Relaxed structures from a DFT study of interstitial O in As2Se3 (P21/c)

They can include metastable forms and reference structures, such as a clean host or a free molecule. Learned potentials proposed many of the starting structures, and made any amorphous part.

A periodic cell (As48OSe72, charge -1, atomic moments summing to 0.7 μB), relaxed in r2SCAN+rVV10:
121
Lattice="0.1042 9.9959 12.0943 -0.1042 9.9959 -12.0943 -12.9675 9.9959 -0.0064" pbc="T T T"
Se -2.537 12.02 -10.639
Se -6.349 15.889 -10.231
As -11.319 17.827 -9.181
As -3.947 13.018 -8.908
Se -4.507 10.895 -7.906
Se -0.197 10.888 -7.911
Se -12.831 16.992 -7.455
Se -8.397 16.978 -7.529
Se -6.688 13.794 -7.244
Se -2.365 13.792 -7.24
As -6.024 11.749 -6.192
As -1.703 11.745 -6.19
As -10.343 21.747 -6.188
As -2.677 8.246 -5.953
As -11.399 18.233 -5.916
As -7.016 18.224 -5.945
Se -2.063 6.194 -4.882
Se -10.706 16.179 -4.891
Se -6.341 16.181 -4.892
Se -2.028 16.173 -4.894
Se -8.952 12.966 -4.573
Se -4.631 12.978 -4.584
Se -0.305 12.964 -4.582
Se -8.963 22.967 -4.577
Se -4.198 9.115 -4.249
Se -12.873 19.084 -4.174
Se -8.534 19.073 -4.228
Se -4.191 19.087 -4.231
As -0.416 16.987 -3.258
As -4.789 7.018 -3.214
As -0.495 6.956 -3.204
As -9.122 16.952 -3.238
As -4.768 16.972 -3.23
As -6.031 11.967 -2.852
As -1.726 11.967 -2.858
As -10.371 21.923 -2.866
As -6.051 21.955 -2.855
As -10.347 11.94 -2.843
Se -2.297 4.084 -1.863
Se -10.935 14.072 -1.867
Se -6.612 14.094 -1.868
Se -2.283 14.099 -1.872
Se -10.98 24.044 -1.885
Se -1.899 7.971 -1.485
Se -6.16 8.064 -1.514
Se -10.533 17.943 -1.507
Se -6.189 17.976 -1.512
Se -1.814 17.968 -1.501
Se -0.15 1.176 -1.169
Se -8.769 11.179 -1.169
Se -4.459 11.201 -1.175
Se -0.176 11.166 -1.181
Se -8.792 21.168 -1.208
Se -4.468 21.181 -1.194
As -3.833 3.245 -0.152
As -8.191 23.275 -0.18
As -12.443 13.226 -0.144
As -8.116 13.245 -0.143
As -3.791 13.26 -0.147
As -12.461 23.216 -0.149
As -0.503 6.735 0.106
As -4.836 6.761 0.093
As -9.122 16.736 0.088
As -4.789 16.748 0.084
As -0.435 16.72 0.099
As -9.53 26.929 0.11
Se -4.138 8.802 1.145
Se -12.792 18.785 1.129
Se -8.468 18.793 1.127
Se -4.126 18.797 1.129
Se -8.426 8.866 1.208
Se -12.673 28.72 1.171
Se -6.76 22.018 1.431
Se -11.053 12.003 1.462
Se -6.713 12.046 1.468
Se -2.408 12.029 1.464
Se -11.063 21.979 1.452
Se -2.004 5.887 1.825
Se -10.634 15.883 1.804
Se -6.294 15.889 1.802
Se -1.976 15.894 1.804
Se -10.747 25.634 2.06
As -6.897 8.006 2.826
As -2.591 8.008 2.822
As -11.228 17.999 2.797
As -6.886 18.012 2.785
As -2.548 18.022 2.792
As -12.476 13.006 3.179
As -8.144 13.022 3.193
As -3.811 13.03 3.196
As -12.442 23.02 3.187
As -8.156 23.007 3.168
Se -8.741 10.903 4.185
Se -4.404 10.905 4.176
Se -0.077 10.886 4.197
Se -8.704 20.882 4.187
Se -3.996 6.995 4.541
Se -12.646 16.98 4.502
Se -8.281 17.005 4.512
Se -3.952 17.014 4.521
Se -10.923 13.795 4.858
Se -6.581 13.801 4.87
Se -2.236 13.794 4.869
Se -10.861 23.755 4.861
As -5.909 11.748 5.907
As -1.585 11.733 5.909
As -10.221 21.699 5.92
As -2.583 8.218 6.141
As -11.26 18.237 6.085
As -6.87 18.248 6.092
Se -10.549 16.22 7.144
Se -6.252 16.218 7.198
Se -4.529 12.972 7.515
Se -0.19 12.957 7.52
Se -8.4 19.164 7.744
Se -12.81 19.103 7.766
As -9.009 17.089 8.828
As -1.61 11.956 9.244
Se -6.564 14.081 10.19
Se -10.526 18.241 10.29
O -8.283 15.964 11.488

A periodic cell (As24OSe36, charge -2), relaxed in r2SCAN+rVV10:
61
Lattice="0 9.9959 0 0.1042 0 12.0943 12.9675 0 0.0064" pbc="T T T"
As 12.401 6.609 0.211
As 8.063 6.715 0.192
As 3.765 6.797 0.223
Se 0.021 8.749 1.118
Se 8.775 8.79 1.167
Se 4.418 8.905 1.182
Se 10.546 1.932 1.431
O 3.666 3.634 1.439
Se 1.646 1.627 1.466
Se 6.288 2.263 1.466
Se 10.866 5.848 1.939
Se 6.524 6.001 1.938
Se 2.276 6.017 1.992
As 10.308 8.024 2.874
As 1.602 8.151 2.852
As 5.98 8.164 2.878
As 0.393 2.847 3.145
As 4.76 3.303 3.051
As 9.122 3.006 3.166
Se 4.29 1.083 4.111
Se 8.669 0.867 4.168
Se 12.813 0.796 4.261
Se 8.885 7.045 4.601
Se 0.27 7.071 4.603
Se 4.589 7.151 4.607
Se 1.969 3.766 4.769
Se 10.787 3.786 4.788
Se 6.757 3.854 4.817
As 2.775 1.775 5.846
As 7.198 1.849 5.898
As 11.292 1.75 5.926
As 1.671 8.258 6.224
As 6.021 8.317 6.24
As 10.303 8.26 6.223
Se 2.374 6.178 7.21
Se 6.591 6.207 7.231
Se 10.945 6.152 7.206
Se 12.778 2.918 7.494
Se 4.141 3.029 7.467
Se 8.729 2.962 7.451
Se 8.796 9.038 7.922
Se 0.146 9.002 7.969
Se 4.488 9.081 7.988
As 8.174 6.829 8.939
As 12.519 6.843 8.899
As 3.909 6.927 8.941
As 11.345 1.93 9.207
As 2.811 1.969 9.241
As 7.182 2.255 9.195
Se 6.947 4.392 10.12
Se 2.097 4.02 10.307
Se 10.914 4.042 10.264
Se 11.109 7.787 10.65
Se 2.454 7.921 10.653
Se 6.822 7.944 10.656
Se 12.934 1.052 10.813
Se 8.646 1.221 10.869
Se 4.367 1.3 10.936
As 9.285 3.245 11.936
As 0.55 3.033 11.973
As 4.786 3.465 12.075

A periodic cell (As24OSe36, charge -2), relaxed in r2SCAN+rVV10:
61
Lattice="0 9.9959 0 0.1042 0 12.0943 12.9675 0 0.0064" pbc="T T T"
As 3.909 6.921 0.094
As 8.132 6.854 0.137
As 12.332 6.624 0.246
Se 0.031 8.697 1.23
Se 8.695 8.916 1.218
Se 4.526 8.966 1.188
Se 1.992 2.128 1.413
Se 10.602 2.047 1.485
Se 6.213 2.142 1.491
Se 2.414 5.946 1.691
Se 10.58 5.926 1.818
Se 6.58 5.992 1.835
O 0.191 4.801 2.5
As 1.679 7.949 2.838
As 10.247 8.035 2.88
As 6.029 8.104 2.864
As 0.355 3.252 3.134
As 4.762 3.097 3.211
As 9.237 3.035 3.26
Se 4.201 0.945 4.142
Se 8.56 0.914 4.215
Se 0.121 0.541 4.604
Se 0.368 6.825 4.552
Se 8.881 7.004 4.628
Se 4.599 7.073 4.567
Se 10.84 3.675 4.913
Se 2.038 3.847 4.904
Se 6.385 3.831 4.868
As 2.616 1.765 5.835
As 7.041 1.785 5.917
As 11.495 1.551 5.973
As 1.567 8.264 6.133
As 10.381 8.155 6.205
As 5.997 8.285 6.18
Se 2.354 6.218 7.237
Se 6.641 6.228 7.236
Se 10.978 6.084 7.261
Se 4.189 2.97 7.469
Se 8.476 2.982 7.508
Se 12.806 2.915 7.584
Se 13.031 8.992 7.92
Se 8.893 9.09 7.904
Se 4.478 9.155 7.859
As 12.559 6.86 8.938
As 3.88 7.042 8.887
As 8.222 6.998 8.901
As 2.813 1.983 9.178
As 7.019 2.046 9.237
As 11.411 1.929 9.298
Se 2.24 4.092 10.176
Se 10.774 4.06 10.263
Se 6.485 4.161 10.256
Se 2.482 8.043 10.614
Se 6.852 8.092 10.585
Se 11.16 7.89 10.654
Se 4.398 1.218 10.862
Se 8.566 1.216 10.926
Se 13.01 1.197 10.946
As 0.726 3.278 11.931
As 4.894 3.288 11.936
As 9.262 3.245 11.984

A periodic cell (As48OSe72, charge -2), relaxed in r2SCAN+rVV10:
121
Lattice="0.1042 9.9959 12.0943 -0.1042 9.9959 -12.0943 -12.9675 9.9959 -0.0064" pbc="T T T"
Se -2.435 12.002 -10.648
Se -6.508 15.91 -10.247
As -11.444 17.928 -9.208
As -3.792 12.965 -8.852
Se -4.481 10.841 -7.912
Se -12.811 16.819 -7.506
Se -8.485 16.986 -7.494
Se -12.908 20.492 -7.514
Se -2.181 13.591 -7.193
Se -6.6 13.777 -7.224
As -5.955 11.716 -6.179
As -10.49 21.732 -6.232
As -1.533 11.475 -6.11
As -2.676 8.137 -5.883
As -11.526 18.23 -5.94
As -7.088 18.25 -5.923
Se -2.096 16.148 -4.917
Se -6.436 16.201 -4.853
Se -2.109 6.078 -4.789
Se -10.79 16.174 -4.832
Se -8.871 12.937 -4.636
Se -4.561 12.968 -4.601
Se -8.95 22.953 -4.562
Se -0.241 12.904 -4.519
Se -4.214 9.043 -4.207
Se -8.606 19.102 -4.229
Se -4.211 19.068 -4.192
Se -12.994 18.973 -4.142
As -0.511 16.92 -3.252
As -4.875 6.966 -3.177
As -9.197 16.988 -3.216
As -4.823 16.951 -3.213
As -0.511 6.844 -3.121
As -10.269 11.927 -2.897
As -6.012 12.002 -2.866
As -10.315 21.953 -2.858
As -1.672 11.937 -2.813
As -6.053 21.965 -2.833
Se -2.304 4.023 -1.877
Se -10.852 14.043 -1.94
Se -6.609 14.097 -1.846
Se -2.265 14.059 -1.822
Se -10.934 24.052 -1.819
Se -6.284 8.025 -1.493
Se -1.892 17.938 -1.501
Se -6.159 18.007 -1.471
Se -1.931 7.856 -1.4
Se -10.536 17.993 -1.449
Se -0.03 1.157 -1.226
Se -8.671 11.148 -1.249
Se -4.449 11.185 -1.198
Se -8.73 21.185 -1.17
Se -4.465 21.16 -1.169
Se -0.123 11.144 -1.118
As -12.358 13.222 -0.171
As -3.782 3.215 -0.12
As -8.179 13.206 -0.14
As -3.811 13.223 -0.121
As -12.427 23.194 -0.096
As -8.108 23.24 -0.118
As -4.872 6.795 0.137
As -4.784 16.741 0.122
As -0.498 16.725 0.113
As -8.988 16.847 0.08
As -9.193 26.746 0.126
As -0.652 6.554 0.254
Se -8.626 8.805 1.217
Se -4.36 8.876 1.2
Se -12.899 18.619 1.214
Se -4.115 18.767 1.217
Se -8.321 18.891 1.164
Se -12.872 28.768 1.206
Se -10.982 12.056 1.386
Se -6.776 12.01 1.475
Se -2.434 11.977 1.487
Se -11.019 21.954 1.489
Se -6.673 22.05 1.479
Se -10.459 15.894 1.703
Se -2.008 15.828 1.827
Se -6.303 15.883 1.834
Se -10.695 25.845 1.837
Se -2.389 5.902 1.851
O -12.739 14.779 2.453
As -2.774 8.034 2.839
As -11.192 17.932 2.779
As -7.014 8.02 2.851
As -2.549 17.932 2.885
As -6.845 18.005 2.853
As -12.594 13.236 3.109
As -8.23 12.983 3.215
As -3.831 12.987 3.219
As -12.434 22.952 3.213
As -8.082 23.02 3.213
Se -0.075 10.837 4.198
Se -8.771 10.855 4.196
Se -4.447 10.881 4.215
Se -8.679 20.879 4.157
Se -12.547 16.928 4.529
Se -8.315 16.993 4.541
Se -4.123 7.019 4.61
Se -3.983 16.922 4.595
Se -10.858 13.809 4.848
Se -2.225 13.744 4.871
Se -6.604 13.786 4.854
Se -10.871 23.738 4.886
As -5.984 11.744 5.926
As -1.585 11.688 5.919
As -10.169 21.683 5.906
As -2.647 8.215 6.147
As -11.232 18.204 6.131
As -6.936 18.212 6.165
Se -10.571 16.166 7.214
Se -6.332 16.162 7.241
Se -4.544 12.948 7.516
Se -0.174 12.897 7.511
Se -12.773 19.035 7.848
Se -8.443 19.082 7.883
As -9.041 16.969 8.899
As -1.557 11.892 9.259
Se -6.494 14.098 10.258
Se -10.484 17.968 10.612

A periodic cell (As24OSe36), relaxed in r2SCAN+rVV10:
61
Lattice="0 9.9959 0 0.1042 0 12.0943 12.9675 0 0.0064" pbc="T T T"
As 12.372 6.501 0.124
As 3.768 6.73 0.143
As 8.113 6.655 0.123
Se 12.652 8.799 0.617
Se 8.754 8.712 1.161
Se 4.496 8.757 1.196
Se 1.964 2.143 1.427
Se 6.262 1.97 1.451
Se 10.617 2.022 1.458
Se 6.596 5.811 1.841
Se 2.107 6.025 1.799
Se 10.878 5.803 1.913
O 0.954 9.126 1.952
As 10.373 7.985 2.811
As 6.053 7.924 2.862
As 1.96 8.121 3.023
As 4.871 3.001 3.174
As 9.176 3.016 3.171
As 0.555 3.109 3.174
Se 4.234 0.888 4.161
Se 8.633 0.88 4.164
Se 12.912 0.978 4.157
Se 4.669 6.903 4.59
Se 8.978 7.022 4.586
Se 0.351 7.099 4.599
Se 6.439 3.749 4.859
Se 2.137 3.841 4.854
Se 10.695 3.845 4.859
As 7.104 1.688 5.882
As 2.765 1.777 5.89
As 11.423 1.803 5.878
As 6.059 8.171 6.173
As 10.353 8.25 6.199
As 1.705 8.283 6.245
Se 6.698 6.12 7.222
Se 2.354 6.218 7.245
Se 11.049 6.205 7.236
Se 8.489 2.914 7.495
Se 4.214 2.972 7.478
Se 12.81 3.037 7.481
Se 0.166 9.139 7.945
Se 4.575 9.064 7.892
Se 8.798 9.052 7.9
As 8.245 6.916 8.893
As 3.961 6.955 8.899
As 12.598 6.998 8.914
As 7.102 1.901 9.232
As 2.782 1.997 9.2
As 11.422 2.012 9.196
Se 6.524 4.027 10.219
Se 2.261 4.142 10.189
Se 10.743 4.095 10.199
Se 6.823 7.899 10.618
Se 11.078 7.878 10.647
Se 2.548 7.971 10.605
Se 8.674 1.134 10.908
Se 4.303 1.178 10.9
Se 13.038 1.325 10.854
As 4.988 3.221 11.941
As 9.289 3.2 11.941
As 0.711 3.362 11.911

A periodic cell (As24OSe36, charge -1, atomic moments summing to 0.7 μB), relaxed in r2SCAN+rVV10:
61
Lattice="0 9.9959 0 0.1042 0 12.0943 12.9675 0 0.0064" pbc="T T T"
As 3.864 6.745 0.112
As 8.073 6.727 0.098
As 12.525 6.735 0.082
Se 8.814 8.754 1.125
Se 0.194 8.768 1.163
Se 4.478 8.798 1.182
Se 1.869 2.019 1.507
Se 6.208 2.04 1.506
Se 10.51 2.026 1.527
Se 10.986 5.833 1.732
Se 2.348 5.873 1.826
Se 6.553 5.879 1.801
As 10.367 7.904 2.803
As 1.758 7.972 2.849
As 6.08 8.009 2.83
As 0.451 3.035 3.23
As 4.786 3.038 3.227
As 9.117 3.079 3.241
Se 4.217 0.911 4.214
Se 12.814 0.909 4.187
Se 8.49 0.955 4.218
Se 8.845 6.755 4.258
Se 0.361 6.967 4.545
Se 4.689 7.031 4.583
Se 2.032 3.798 4.897
Se 6.321 3.84 4.922
Se 10.684 3.819 4.915
O 11.099 9.006 5.462
As 2.683 1.738 5.926
As 11.29 1.696 5.91
As 7.006 1.778 5.945
As 9.953 8.038 6.179
As 1.72 8.229 6.157
As 6.079 8.278 6.173
Se 2.43 6.184 7.196
Se 6.843 6.274 7.225
Se 11.082 6.105 7.27
Se 4.085 2.947 7.542
Se 12.737 2.908 7.536
Se 8.412 2.993 7.555
Se 0.317 9.089 7.923
Se 4.56 9.088 7.892
Se 8.745 9.362 8.122
As 3.978 6.957 8.876
As 12.613 6.971 8.871
As 8.274 7.176 8.973
As 7.027 1.945 9.272
As 11.323 1.948 9.266
As 2.677 1.951 9.266
Se 2.111 4.077 10.255
Se 6.416 4.084 10.26
Se 10.751 4.076 10.272
Se 2.565 7.962 10.592
Se 11.224 7.984 10.608
Se 6.734 7.993 10.674
Se 4.253 1.183 10.943
Se 8.586 1.214 10.964
Se 12.886 1.186 10.961
As 0.594 3.241 11.98
As 4.908 3.243 11.974
As 9.248 3.269 12.007

A periodic cell (As24OSe36), relaxed in HSE06:
61
Lattice="0 9.9959 0 0.1042 0 12.0943 12.9675 0 0.0064" pbc="T T T"
As 0.463 3.161 0.174
As 8.096 6.731 0.177
As 12.441 6.729 0.203
As 3.732 6.764 0.185
Se 0.072 8.809 1.181
Se 4.407 8.822 1.165
Se 8.771 8.774 1.189
Se 6.246 2.117 1.423
Se 10.563 1.962 1.516
Se 1.836 1.896 1.69
Se 10.908 5.917 1.9
Se 2.231 6.008 1.925
Se 6.548 5.967 1.881
As 5.974 8.089 2.842
As 10.317 8.024 2.875
As 1.641 8.12 2.874
As 9.168 2.994 3.215
As 4.897 3.104 3.174
As 0.474 2.935 3.374
Se 4.346 0.978 4.128
Se 8.552 0.904 4.206
Se 12.858 0.846 4.379
Se 8.92 7.045 4.599
Se 0.293 7.084 4.611
Se 4.6 7.121 4.591
Se 6.49 3.836 4.825
Se 2.095 3.774 4.93
Se 10.695 3.754 4.909
As 2.875 1.748 5.883
As 7.049 1.783 5.898
As 11.289 1.717 6.001
As 10.319 8.208 6.221
As 1.649 8.299 6.225
As 6.018 8.271 6.21
Se 6.642 6.212 7.23
Se 10.966 6.16 7.245
Se 2.4 6.258 7.201
Se 4.301 2.954 7.423
Se 8.482 2.93 7.51
Se 12.742 2.933 7.522
Se 0.116 9.026 7.949
Se 8.817 9.037 7.932
Se 4.522 9.105 7.921
As 8.211 6.933 8.908
As 12.525 6.904 8.922
As 3.929 6.989 8.911
As 2.871 1.937 9.106
As 7.122 1.946 9.254
As 11.516 1.939 9.336
Se 2.197 4.172 9.73
Se 6.598 4.075 10.213
Se 10.899 4.024 10.326
Se 2.485 7.933 10.623
Se 6.836 7.923 10.645
Se 11.15 7.883 10.661
Se 0.315 1.279 10.847
Se 8.677 1.183 10.925
Se 4.294 1.321 10.924
O 2.014 4.014 11.504
As 5.028 3.363 11.906
As 9.334 3.205 11.989

A periodic cell (As24OSe36, charge -1, net moment 1 μB), relaxed in HSE06:
61
Lattice="0 9.9959 0 0.1042 0 12.0943 12.9675 0 0.0064" pbc="T T T"
As 12.505 6.706 0.142
As 8.158 6.781 0.113
As 3.398 6.956 0.128
Se 8.851 8.815 1.148
Se 0.297 8.701 1.176
Se 4.507 8.873 1.213
Se 1.864 2.024 1.51
Se 6.183 2.109 1.487
Se 10.491 2.073 1.509
Se 10.962 5.933 1.835
Se 6.746 5.952 1.869
Se 2.184 5.651 2.071
As 6.062 8.047 2.804
As 10.4 8.049 2.816
As 1.721 7.821 2.922
As 0.493 3.056 3.228
As 4.791 3.061 3.221
As 9.105 3.057 3.241
Se 12.854 0.939 4.242
Se 4.225 0.954 4.231
Se 8.529 0.952 4.229
Se 9.012 7.056 4.539
Se 0.206 7.024 4.63
Se 4.725 7.034 4.552
Se 2.054 3.778 4.9
Se 6.351 3.813 4.903
Se 10.678 3.804 4.906
As 2.714 1.735 5.948
As 7.012 1.772 5.935
As 11.34 1.758 5.936
As 1.644 8.261 6.145
As 6.109 8.258 6.127
As 10.409 8.237 6.159
Se 2.382 6.243 7.165
Se 6.74 6.242 7.225
Se 11.03 6.203 7.235
Se 12.728 2.933 7.567
Se 4.064 2.95 7.571
Se 8.388 2.952 7.562
Se 4.546 9.143 7.741
Se 0.138 9.094 7.842
Se 8.905 9.095 7.861
As 3.923 7.093 8.828
As 8.309 7.017 8.889
As 12.627 6.981 8.875
As 2.702 1.894 9.288
As 11.334 1.943 9.294
As 6.992 1.955 9.29
Se 6.387 4.062 10.242
Se 2.076 4 10.257
Se 10.763 4.051 10.28
Se 2.419 8.212 10.302
Se 11.251 7.937 10.63
Se 6.928 8.014 10.583
Se 4.271 1.179 10.955
Se 8.566 1.209 10.956
Se 12.872 1.163 10.977
O 4.63 5.991 11.513
As 4.855 3.289 11.949
As 0.588 3.214 11.98
As 9.216 3.259 11.976

A periodic cell (As24OSe36, charge -2), relaxed in HSE06:
61
Lattice="0 9.9959 0 0.1042 0 12.0943 12.9675 0 0.0064" pbc="T T T"
As 8.081 6.697 0.055
As 12.404 6.836 0.129
As 3.787 6.704 0.153
Se 8.673 8.719 1.129
Se 4.515 8.702 1.181
Se 0.06 8.841 1.242
Se 6.241 1.991 1.462
Se 1.903 2.059 1.47
Se 10.626 2.124 1.461
Se 6.533 5.781 1.675
Se 10.874 5.916 1.732
Se 2.206 5.963 1.849
As 6.141 7.842 2.826
As 1.687 8.081 2.846
As 10.034 7.847 2.955
As 4.842 2.98 3.18
As 0.427 3.078 3.2
As 9.356 3.275 3.228
Se 4.203 0.887 4.16
Se 12.854 0.97 4.186
Se 8.786 1.063 4.201
Se 8.544 6.757 4.379
Se 4.672 6.916 4.527
Se 0.321 7.181 4.63
Se 10.963 4.126 4.674
Se 6.399 3.74 4.842
Se 2.063 3.804 4.832
As 2.692 1.749 5.85
As 7.155 1.709 5.843
As 11.292 1.754 5.913
As 6.096 8.093 6.128
As 1.893 8.19 6.221
As 10.235 8.736 6.155
O 11.298 0.031 6.734
Se 11.074 6.614 7.099
Se 2.464 6.092 7.2
Se 6.68 6.074 7.228
Se 4.141 2.863 7.47
Se 8.479 2.907 7.503
Se 12.79 2.92 7.52
Se 4.585 8.95 7.859
Se 8.574 9.148 7.924
Se 0.723 9.055 8.116
As 8.238 6.973 8.829
As 3.973 6.875 8.899
As 12.598 7.034 8.873
As 2.752 1.914 9.219
As 7.117 1.905 9.247
As 11.419 1.957 9.239
Se 2.241 4.022 10.232
Se 6.472 4.002 10.224
Se 10.834 4.071 10.22
Se 2.558 7.902 10.589
Se 6.786 7.88 10.551
Se 11.208 8.059 10.57
Se 4.327 1.119 10.869
Se 8.681 1.211 10.937
Se 12.986 1.21 10.914
As 4.955 3.156 11.927
As 0.681 3.25 11.933
As 9.333 3.278 11.946

A periodic cell (As24OSe36, charge -1, net moment 1 μB), relaxed in HSE06:
61
Lattice="0 9.9959 0 0.1042 0 12.0943 12.9675 0 0.0064" pbc="T T T"
As 3.851 6.701 0.126
As 8.128 6.655 0.072
As 12.534 6.824 0.08
Se 4.59 8.71 1.163
Se 8.77 8.662 1.152
Se 0.161 8.832 1.203
Se 6.19 1.984 1.46
Se 1.84 2.118 1.472
Se 10.543 2.142 1.505
Se 6.568 5.767 1.7
Se 11.033 5.864 1.7
Se 2.288 5.967 1.833
As 6.142 7.835 2.817
As 1.763 8.078 2.838
As 10.247 7.796 2.879
As 4.811 2.986 3.186
As 0.45 3.102 3.213
As 9.052 3.177 3.154
Se 4.184 0.895 4.175
Se 8.647 0.998 4.177
Se 12.881 0.981 4.187
Se 8.842 6.586 4.364
Se 4.695 6.903 4.525
Se 0.379 7.178 4.604
Se 10.426 4.237 4.742
Se 6.367 3.742 4.86
Se 2.07 3.811 4.854
As 7.078 1.7 5.864
As 2.686 1.75 5.876
As 11.299 1.772 5.875
As 6.112 8.072 6.134
As 1.94 8.193 6.203
As 10.186 8.802 6.168
O 11.213 0.166 6.759
Se 11.101 6.706 7.049
Se 2.503 6.096 7.191
Se 6.747 6.061 7.22
Se 4.121 2.874 7.502
Se 8.452 2.874 7.507
Se 12.709 2.939 7.518
Se 4.649 8.959 7.863
Se 8.587 9.159 7.968
Se 0.736 9.076 8.07
As 8.291 6.959 8.837
As 12.643 7.055 8.836
As 4.025 6.872 8.879
As 2.705 1.934 9.235
As 7.076 1.885 9.256
As 11.335 1.964 9.25
Se 2.171 4.049 10.223
Se 6.451 3.99 10.222
Se 10.778 4.08 10.226
Se 2.626 7.917 10.573
Se 6.843 7.852 10.572
Se 11.271 8.04 10.567
Se 4.258 1.145 10.906
Se 8.648 1.201 10.947
Se 12.921 1.227 10.919
As 4.928 3.186 11.933
As 0.602 3.286 11.909
As 9.275 3.273 11.947

A periodic cell (As24OSe36), relaxed in DD-RSH-CAM:
61
Lattice="0 9.9959 0 0.1042 0 12.0943 12.9675 0 0.0064" pbc="T T T"
As 0.468 3.182 0.171
As 8.104 6.736 0.172
As 12.437 6.733 0.198
As 3.744 6.766 0.181
Se 0.078 8.811 1.18
Se 4.41 8.821 1.172
Se 8.767 8.78 1.193
Se 6.246 2.111 1.427
Se 10.56 1.97 1.515
Se 1.843 1.906 1.682
Se 10.909 5.918 1.898
Se 2.241 6.005 1.919
Se 6.554 5.974 1.873
As 5.977 8.088 2.846
As 10.316 8.024 2.874
As 1.644 8.113 2.874
As 9.168 3.001 3.211
As 4.891 3.103 3.174
As 0.48 2.947 3.366
Se 4.344 0.976 4.129
Se 8.554 0.913 4.204
Se 12.858 0.864 4.375
Se 8.926 7.038 4.6
Se 0.3 7.067 4.61
Se 4.604 7.109 4.588
Se 6.483 3.827 4.828
Se 10.695 3.745 4.91
Se 2.099 3.78 4.923
As 2.868 1.748 5.878
As 7.052 1.775 5.904
As 11.29 1.713 6.009
As 10.326 8.21 6.216
As 1.66 8.294 6.218
As 6.018 8.265 6.207
Se 6.644 6.208 7.232
Se 10.971 6.163 7.247
Se 2.394 6.251 7.206
Se 4.291 2.952 7.42
Se 8.48 2.928 7.517
Se 12.741 2.939 7.526
Se 0.123 9.027 7.938
Se 8.82 9.032 7.928
Se 4.523 9.1 7.918
As 8.21 6.934 8.911
As 12.529 6.913 8.923
As 3.928 6.987 8.91
As 2.864 1.937 9.109
As 7.119 1.939 9.257
As 11.509 1.938 9.335
Se 2.203 4.164 9.755
Se 6.593 4.066 10.221
Se 10.889 4.024 10.321
Se 2.492 7.94 10.625
Se 6.836 7.933 10.645
Se 11.155 7.899 10.658
Se 8.674 1.173 10.927
Se 0.303 1.289 10.856
Se 4.283 1.321 10.933
O 1.985 3.994 11.499
As 5.024 3.358 11.913
As 9.327 3.202 11.984

A periodic cell (As24OSe36, charge -1, net moment 1 μB), relaxed in DD-RSH-CAM:
61
Lattice="0 9.9959 0 0.1042 0 12.0943 12.9675 0 0.0064" pbc="T T T"
As 12.502 6.706 0.143
As 8.155 6.781 0.112
As 3.399 6.956 0.131
Se 8.849 8.814 1.149
Se 0.3 8.698 1.177
Se 4.506 8.868 1.208
Se 1.863 2.022 1.509
Se 6.178 2.112 1.484
Se 10.49 2.072 1.507
Se 10.962 5.933 1.836
Se 6.747 5.948 1.868
Se 2.192 5.651 2.067
As 6.06 8.041 2.802
As 10.398 8.049 2.815
As 1.722 7.82 2.922
As 0.495 3.059 3.226
As 4.79 3.063 3.22
As 9.107 3.057 3.24
Se 12.856 0.942 4.241
Se 4.226 0.957 4.23
Se 8.529 0.955 4.23
Se 9.013 7.055 4.539
Se 0.212 7.021 4.632
Se 4.726 7.031 4.553
Se 2.056 3.779 4.897
Se 6.349 3.814 4.902
Se 10.68 3.805 4.904
As 2.713 1.736 5.946
As 7.011 1.775 5.935
As 11.342 1.759 5.934
As 1.65 8.257 6.148
As 6.11 8.258 6.126
As 10.409 8.236 6.16
Se 2.385 6.239 7.169
Se 6.741 6.242 7.223
Se 11.031 6.202 7.235
Se 12.728 2.933 7.567
Se 4.061 2.952 7.57
Se 8.384 2.957 7.563
Se 4.549 9.14 7.742
Se 0.144 9.088 7.843
Se 8.906 9.093 7.862
As 3.928 7.089 8.829
As 8.307 7.017 8.889
As 12.626 6.978 8.876
As 2.703 1.896 9.288
As 11.335 1.943 9.293
As 6.986 1.966 9.29
Se 6.381 4.073 10.243
Se 2.074 4 10.256
Se 10.764 4.05 10.28
Se 2.429 8.205 10.31
Se 11.252 7.937 10.629
Se 6.924 8.01 10.583
Se 4.272 1.186 10.956
Se 8.56 1.215 10.954
Se 12.871 1.162 10.976
O 4.614 5.992 11.523
As 4.85 3.296 11.949
As 0.588 3.211 11.979
As 9.217 3.259 11.975

A periodic cell (As24OSe36, charge -2), relaxed in DD-RSH-CAM:
61
Lattice="0 9.9959 0 0.1042 0 12.0943 12.9675 0 0.0064" pbc="T T T"
As 8.082 6.698 0.048
As 12.406 6.833 0.132
As 3.791 6.707 0.154
Se 8.671 8.722 1.126
Se 4.519 8.706 1.179
Se 0.064 8.838 1.239
Se 1.895 2.045 1.48
Se 6.236 1.988 1.461
Se 10.616 2.117 1.464
Se 6.535 5.777 1.661
Se 10.876 5.91 1.728
Se 2.212 5.958 1.849
As 6.148 7.836 2.82
As 1.69 8.078 2.844
As 10.033 7.842 2.949
As 4.842 2.987 3.177
As 0.41 3.077 3.202
As 9.363 3.279 3.237
Se 4.201 0.898 4.163
Se 12.846 0.967 4.189
Se 8.787 1.064 4.205
Se 8.543 6.765 4.376
Se 4.676 6.912 4.523
Se 0.331 7.173 4.632
Se 10.966 4.127 4.687
Se 6.396 3.743 4.843
Se 2.053 3.797 4.832
As 7.153 1.713 5.845
As 2.684 1.743 5.855
As 11.29 1.744 5.922
As 6.102 8.094 6.122
As 1.9 8.191 6.219
As 10.246 8.751 6.159
O 11.288 0.037 6.717
Se 11.072 6.623 7.1
Se 2.469 6.09 7.197
Se 6.688 6.078 7.228
Se 4.135 2.864 7.471
Se 8.476 2.911 7.508
Se 12.789 2.911 7.527
Se 4.592 8.95 7.857
Se 8.579 9.155 7.924
Se 0.724 9.061 8.108
As 8.244 6.981 8.831
As 3.976 6.877 8.898
As 12.603 7.042 8.867
As 2.75 1.914 9.223
As 11.418 1.95 9.244
As 7.114 1.909 9.252
Se 2.226 4.022 10.232
Se 6.466 4.008 10.224
Se 10.837 4.067 10.219
Se 6.79 7.895 10.548
Se 2.559 7.901 10.589
Se 11.214 8.059 10.57
Se 4.325 1.115 10.871
Se 8.681 1.212 10.935
Se 12.984 1.2 10.917
As 0.678 3.239 11.939
As 4.95 3.156 11.924
As 9.334 3.278 11.945
